Relaxed structures: Sr2ZrTiO6

In Sr2ZrTiO6, every Sr atom was replaced by Ca, Ba or Pb. Each began in the structure of Sr2ZrTiO6, and the atoms and the lattice relaxed within its symmetry.

Ca2ZrTiO6 (I4/m), unstable to distortion according to a learned potential, relaxed in PBEsol (VASP):
{"group": "I4/m", "cell": {"a": 5.488, "c": 7.99}, "sites": [["Ca", "4d", 0, 0.5, 0.25], ["O", "4e", 0, 0, 0.2428], ["O", "8h", 0.1723, 0.6881, 0], ["Ti", "2a", 0, 0, 0], ["Zr", "2b", 0, 0, 0.5]]}

Ba2ZrTiO6 (I4/mmm), held on the lattice of Sr2ZrTiO6, relaxed in PBEsol (VASP):
{"group": "I4/mmm", "cell": {"a": 5.618, "c": 8.085}, "sites": [["Ba", "4d", 0, 0.5, 0.25], ["O", "4e", 0, 0, 0.243], ["O", "8h", 0.2423, 0.2423, 0], ["Ti", "2a", 0, 0, 0], ["Zr", "2b", 0, 0, 0.5]]}
